Relaxed structures: SrHfO3

In SrHfO3, one O atom in 24 (site 1 of 2) was replaced by P, S or Se. All runs used one cell of 40 atoms, in which the atoms and the lattice relaxed.

SrHfO3 (Pnma), relaxed in HSE06:
{"group": "Pnma", "cell": {"a": 5.801, "b": 8.164, "c": 5.764}, "sites": [["Hf", "4a", 0, 0, 0], ["O", "4c", 0.0162, 0.75, 0.0701], ["O", "8d", 0.2171, 0.5369, 0.7169], ["Sr", "4c", 0.0271, 0.25, 0.4941]]}

P substituting for O (site 1 of 2) in SrHfO3 (Pnma), 1 in 24, spin-polarized, relaxed in HSE06:
40
Lattice="-5.8022 0 -5.7966 5.7636 0 -5.758 -0.0193 -8.4698 -5.7773" pbc="T T T"
O -1.334 -8.103 -15.755
Sr -0.14 -6.352 -14.429
O -0.132 -6.352 -11.905
Hf -0.054 -0.06 -11.572
Hf -0.037 -4.232 -11.539
Sr -2.892 -6.352 -11.441
Sr 3.054 -6.352 -11.217
O -0.005 -2.153 -11.163
O 1.564 -8.118 -10.26
O 1.564 -4.587 -10.26
O 4.468 -4.602 -9.958
O -1.317 -8.247 -9.93
O -1.317 -4.458 -9.93
O 3.002 -2.283 -9.119
O -2.781 -1.952 -9.138
Sr 0.094 -6.352 -8.706
Hf -2.934 -3.923 -8.701
Hf 2.849 -0.311 -8.682
Hf 2.848 -8.428 -8.64
Hf 2.848 -4.276 -8.64
Sr -0.16 -2.115 -8.634
P -2.971 -6.352 -8.264
O 2.812 -6.352 -8.296
O 1.243 -3.934 -7.418
O -4.508 -3.756 -7.388
O 1.275 -0.479 -7.368
O 4.16 -4.016 -7.062
O -1.584 -3.68 -7.104
O 4.199 -0.555 -7.084
O -1.623 -0.219 -7.081
O 0.014 -6.352 -6.106
Hf -0.034 -4.175 -5.794
Sr 2.727 -2.167 -5.822
Sr -3.056 -2.068 -5.842
Hf -0.018 -0.003 -5.762
O 0.015 -2.082 -5.386
O 1.635 -4.225 -4.568
O -4.148 -0.01 -4.587
Sr -0.141 -2.12 -2.857
O 1.262 -0.301 -1.641

P substituting for O (site 1 of 2) in SrHfO3 (Pnma), 1 in 24, spin-polarized, relaxed in PBEsol:
40
Lattice="-5.778 0 -5.7704 5.7441 0 -5.7365 -0.017 -8.4172 -5.7535" pbc="T T T"
O -1.31 -8.041 -15.676
Sr -0.104 -6.313 -14.369
O -0.148 -6.313 -11.865
Hf -0.035 -4.208 -11.486
Sr -2.868 -6.313 -11.387
Sr 3.061 -6.313 -11.184
O 0.013 -2.14 -11.104
O -4.134 -8.407 -10.335
O 1.572 -8.047 -10.227
O 1.572 -4.578 -10.227
O -1.295 -8.185 -9.872
O 4.468 -4.585 -9.906
O -1.295 -4.44 -9.872
O 3.006 -2.269 -9.108
O -2.755 -1.94 -9.125
Sr 0.108 -6.313 -8.673
Hf -2.926 -3.903 -8.662
Hf 2.84 -8.374 -8.603
Hf 2.84 -4.252 -8.603
Sr -0.176 -2.097 -8.595
Hf 2.835 -0.305 -8.646
P -2.929 -6.313 -8.234
O 2.801 -6.313 -8.234
O 1.227 -3.892 -7.402
O -4.501 -3.736 -7.363
O 1.26 -0.472 -7.346
O -1.587 -3.644 -7.062
O 4.135 -3.967 -7.021
O 4.174 -0.564 -7.045
O -1.626 -0.241 -7.038
O 0.01 -6.313 -6.096
Hf -0.036 -4.154 -5.772
Sr 2.698 -2.156 -5.802
Sr -3.063 -2.052 -5.819
Hf 5.725 -0.055 -5.755
Hf -0.018 0 -5.733
O 0.03 -2.069 -5.35
O 1.644 -4.219 -4.564
Sr -0.159 -2.112 -2.841
O 1.244 -0.317 -1.648

P substituting for O (site 1 of 2) in SrHfO3 (Pnma), 1 in 24, spin-polarized, relaxed in r2SCAN:
40
Lattice="-5.7998 0 -5.7992 5.763 0 -5.7624 -0.0184 -8.465 -5.7808" pbc="T T T"
O -1.327 -8.106 -15.76
Sr -0.135 -6.349 -14.432
O -0.13 -6.349 -11.9
Hf -0.053 -0.058 -11.578
Sr -2.893 -6.349 -11.461
Hf -0.035 -4.229 -11.545
Sr 3.057 -6.349 -11.234
O -0.007 -2.152 -11.178
O 1.57 -8.12 -10.271
O 1.57 -4.577 -10.271
O 4.472 -4.592 -9.961
O -1.308 -8.253 -9.931
O -1.308 -4.444 -9.931
O 2.999 -2.28 -9.117
O -2.782 -1.953 -9.136
Sr 0.101 -6.349 -8.713
Hf -2.934 -3.927 -8.703
Hf 2.848 -0.305 -8.685
Hf 2.848 -8.425 -8.645
Hf 2.848 -4.273 -8.645
Sr -0.159 -2.114 -8.644
P -2.962 -6.349 -8.282
O 2.813 -6.349 -8.306
O 1.24 -3.939 -7.426
O -4.51 -3.761 -7.392
O 1.271 -0.471 -7.374
O 4.155 -4.02 -7.062
O -1.585 -3.685 -7.103
O 4.196 -0.547 -7.084
O -1.626 -0.212 -7.081
O 0.017 -6.349 -6.103
Hf -0.034 -4.174 -5.797
Sr 2.729 -2.164 -5.822
Sr -3.052 -2.069 -5.841
Hf -0.017 -0.003 -5.764
O 0.011 -2.081 -5.397
O 1.637 -4.219 -4.573
O -4.145 -0.013 -4.591
Sr -0.141 -2.118 -2.864
O 1.258 -0.294 -1.645

S substituting for O (site 1 of 2) in SrHfO3 (Pnma), 1 in 24, relaxed in HSE06:
40
Lattice="-5.7829 0 -5.7712 5.7856 0 -5.774 0.0014 -8.4217 -5.7726" pbc="T T T"
O -1.269 -8.071 -15.717
Sr -0.01 -6.316 -14.409
O -0.138 -6.316 -11.865
Hf 0.011 -4.183 -11.538
Sr -2.8 -6.316 -11.418
Sr 3.083 -6.316 -11.248
O 0.097 -2.104 -11.16
O -4.126 -8.297 -10.323
O 1.611 -8.069 -10.269
O 1.611 -4.563 -10.269
O -4.126 -4.336 -10.323
O -1.254 -8.305 -9.923
O 4.514 -4.561 -9.946
O -1.254 -4.328 -9.923
O 2.979 -2.243 -9.11
O -2.805 -1.968 -9.109
Sr 0.084 -6.316 -8.73
Hf -2.905 -3.929 -8.688
Hf 2.879 -0.282 -8.689
Hf 2.881 -8.375 -8.642
Hf 2.881 -4.258 -8.642
Sr -0.136 -2.123 -8.635
O 2.855 -6.316 -8.282
S -2.901 -6.316 -8.228
O 1.266 -3.936 -7.414
O -4.5 -3.743 -7.385
O 1.285 -0.467 -7.386
O 4.179 -3.946 -7.064
O -1.585 -3.71 -7.075
O 4.199 -0.501 -7.077
O -1.605 -0.265 -7.063
O -0.036 -6.316 -6.134
Hf -0.014 -4.183 -5.789
Sr 2.741 -2.159 -5.833
Sr -3.043 -2.052 -5.831
Hf 0.01 -0.027 -5.766
Hf 5.771 -0.028 -5.79
O 0.095 -2.106 -5.388
Sr -0.138 -2.088 -2.863
O 1.264 -0.275 -1.641

S substituting for O (site 1 of 2) in SrHfO3 (Pnma), 1 in 24, relaxed in PBEsol:
40
Lattice="-5.7606 0 -5.7473 5.7644 0 -5.7511 0.0019 -8.3737 -5.7492" pbc="T T T"
O -1.253 -8.012 -15.642
Sr 0.011 -6.28 -14.351
O -0.144 -6.28 -11.832
Hf 0.012 -4.162 -11.489
Sr -2.774 -6.28 -11.364
Sr 3.086 -6.28 -11.205
O 0.105 -2.092 -11.1
O -4.099 -8.232 -10.293
O -4.099 -4.328 -10.293
O 1.614 -8.007 -10.233
O 1.614 -4.553 -10.233
O -1.238 -8.241 -9.871
O 4.508 -4.548 -9.895
O -1.238 -4.32 -9.871
O 2.981 -2.231 -9.098
O -2.782 -1.956 -9.096
Sr 0.089 -6.28 -8.698
Hf -2.897 -3.909 -8.654
Hf 2.865 -0.278 -8.656
Hf 2.868 -8.325 -8.604
Hf 2.868 -4.235 -8.604
Sr -0.153 -2.106 -8.598
S -2.879 -6.28 -8.187
O 2.839 -6.28 -8.221
O 1.251 -3.893 -7.393
O -4.49 -3.717 -7.361
O 1.273 -0.47 -7.363
O 4.156 -3.905 -7.027
O -1.587 -3.679 -7.039
O 4.175 -0.508 -7.041
O -1.606 -0.282 -7.025
O -0.044 -6.28 -6.128
Hf -0.017 -4.161 -5.766
Sr 2.716 -2.148 -5.814
Sr -3.047 -2.039 -5.812
Hf 5.745 -0.025 -5.768
Hf 0.01 -0.025 -5.74
O 0.103 -2.095 -5.351
Sr -0.154 -2.081 -2.849
O 1.249 -0.294 -1.644

S substituting for O (site 1 of 2) in SrHfO3 (Pnma), 1 in 24, relaxed in r2SCAN:
40
Lattice="-5.7813 0 -5.7745 5.7844 0 -5.7777 0.0016 -8.4207 -5.7761" pbc="T T T"
O -1.265 -8.079 -15.724
Sr -0.009 -6.316 -14.414
O -0.133 -6.316 -11.864
Hf 0.011 -4.184 -11.545
Sr -2.804 -6.316 -11.436
Sr 3.084 -6.316 -11.262
O 0.093 -2.104 -11.176
O -4.123 -8.302 -10.331
O 1.615 -8.075 -10.278
O 1.615 -4.556 -10.278
O -4.123 -4.329 -10.331
O -1.249 -8.313 -9.926
O 4.516 -4.552 -9.949
O -1.249 -4.318 -9.926
O 2.974 -2.242 -9.108
O -2.809 -1.968 -9.106
Sr 0.092 -6.316 -8.736
Hf -2.905 -3.932 -8.691
Hf 2.878 -0.279 -8.693
Hf 2.88 -8.375 -8.647
Hf 2.88 -4.256 -8.647
Sr -0.136 -2.121 -8.645
O 2.856 -6.316 -8.293
S -2.893 -6.316 -8.245
O 1.262 -3.944 -7.422
O -4.501 -3.751 -7.39
O 1.282 -0.46 -7.391
O 4.174 -3.953 -7.065
O -1.588 -3.716 -7.076
O 4.195 -0.495 -7.077
O -1.608 -0.258 -7.064
O -0.033 -6.316 -6.13
Hf -0.014 -4.183 -5.792
Sr 2.744 -2.157 -5.832
Sr -3.039 -2.053 -5.83
Hf 0.009 -0.027 -5.769
Hf 5.768 -0.028 -5.794
O 0.091 -2.106 -5.4
Sr -0.137 -2.09 -2.869
O 1.26 -0.267 -1.646

Se substituting for O (site 1 of 2) in SrHfO3 (Pnma), 1 in 24, relaxed in HSE06:
40
Lattice="-5.7812 0 -5.7772 5.7824 0 -5.7785 0.0006 -8.4991 -5.7778" pbc="T T T"
O -1.27 -8.144 -15.739
Sr -0.116 -6.374 -14.371
O -0.167 -6.374 -11.834
Hf 0.011 -4.211 -11.543
Sr -2.838 -6.374 -11.437
Sr 3.096 -6.374 -11.194
O 0.086 -2.125 -11.179
O -4.111 -8.443 -10.352
O -4.111 -4.305 -10.352
O 1.605 -8.134 -10.274
O 1.605 -4.615 -10.274
O 4.512 -4.605 -9.962
O -1.248 -8.436 -9.928
O -1.248 -4.312 -9.928
O 2.977 -2.296 -9.124
O -2.805 -1.954 -9.124
Sr 0.1 -6.374 -8.759
Hf 2.874 -8.452 -8.651
Hf 2.874 -4.297 -8.651
Hf -2.906 -3.907 -8.703
Hf 2.876 -0.342 -8.704
Sr -0.13 -2.147 -8.647
O 2.87 -6.374 -8.315
Se -2.936 -6.374 -8.226
O 1.268 -3.988 -7.425
O -4.486 -3.729 -7.38
O 1.295 -0.521 -7.381
O 4.188 -4.012 -7.083
O -1.573 -3.709 -7.093
O 4.209 -0.541 -7.094
O -1.594 -0.238 -7.083
O -0.005 -6.374 -6.123
Hf -0.013 -4.212 -5.795
Sr 2.746 -2.19 -5.845
Sr -3.035 -2.06 -5.844
Hf 0.01 -0.039 -5.765
Hf 5.768 -0.038 -5.796
O 0.085 -2.125 -5.401
Sr -0.13 -2.103 -2.869
O 1.267 -0.262 -1.647

Se substituting for O (site 1 of 2) in SrHfO3 (Pnma), 1 in 24, relaxed in PBEsol:
40
Lattice="-5.7581 0 -5.7536 5.7608 0 -5.7563 0.0013 -8.4492 -5.755" pbc="T T T"
O -1.251 -8.085 -15.664
Sr -0.101 -6.337 -14.309
O -0.174 -6.337 -11.798
Hf 0.012 -4.189 -11.494
Sr -2.814 -6.337 -11.383
Sr 3.101 -6.337 -11.151
O 0.094 -2.112 -11.12
O -4.08 -8.377 -10.326
O -4.08 -4.297 -10.326
O 1.61 -8.069 -10.241
O 1.61 -4.605 -10.241
O -1.229 -8.368 -9.873
O 4.508 -4.589 -9.91
O -1.229 -4.306 -9.873
O 2.981 -2.283 -9.115
O -2.779 -1.941 -9.114
Sr 0.101 -6.337 -8.728
Hf -2.899 -3.886 -8.671
Hf 2.861 -0.338 -8.673
Hf 2.861 -8.4 -8.614
Hf 2.861 -4.273 -8.614
Sr -0.148 -2.128 -8.611
O 2.859 -6.337 -8.256
Se -2.918 -6.337 -8.184
O 1.252 -3.943 -7.406
O -4.476 -3.701 -7.356
O 1.284 -0.523 -7.357
O -1.574 -3.678 -7.057
O 4.185 -0.546 -7.059
O 4.165 -3.969 -7.046
O -1.595 -0.255 -7.045
O -0.013 -6.337 -6.118
Hf -0.017 -4.19 -5.774
Sr 2.72 -2.178 -5.828
Sr -3.039 -2.046 -5.826
Hf 5.742 -0.034 -5.775
Hf 0.01 -0.035 -5.739
O 0.092 -2.113 -5.365
Sr -0.149 -2.097 -2.856
O 1.251 -0.282 -1.651

Se substituting for O (site 1 of 2) in SrHfO3 (Pnma), 1 in 24, relaxed in r2SCAN:
40
Lattice="-5.7797 0 -5.7797 5.7816 0 -5.7817 0.001 -8.497 -5.7807" pbc="T T T"
O -1.265 -8.151 -15.742
Sr -0.109 -6.373 -14.377
O -0.161 -6.373 -11.832
Sr -2.843 -6.373 -11.455
Hf 0.011 -4.212 -11.548
Sr 3.099 -6.373 -11.207
O 0.083 -2.124 -11.194
O -4.109 -8.445 -10.358
O -4.109 -4.301 -10.358
O 1.611 -8.139 -10.284
O 1.611 -4.607 -10.284
O 4.515 -4.594 -9.962
O -1.243 -8.443 -9.929
O -1.243 -4.302 -9.929
O 2.971 -2.294 -9.12
O -2.81 -1.954 -9.119
Sr 0.109 -6.373 -8.764
Hf 2.874 -8.45 -8.655
Hf 2.874 -4.296 -8.655
Hf -2.907 -3.91 -8.705
Sr -0.13 -2.144 -8.656
Hf 2.874 -0.339 -8.706
O 2.87 -6.373 -8.325
Se -2.925 -6.373 -8.241
O 1.263 -3.996 -7.432
O -4.489 -3.736 -7.385
O 1.292 -0.512 -7.386
O 4.182 -4.017 -7.082
O -1.575 -3.714 -7.092
O 4.205 -0.534 -7.093
O -1.598 -0.231 -7.081
O -0.004 -6.373 -6.119
Hf -0.015 -4.211 -5.798
Sr 2.749 -2.186 -5.843
Sr -3.032 -2.062 -5.842
Hf 0.01 -0.037 -5.768
Hf 5.766 -0.037 -5.799
O 0.082 -2.125 -5.413
Sr -0.13 -2.105 -2.875
O 1.262 -0.253 -1.652
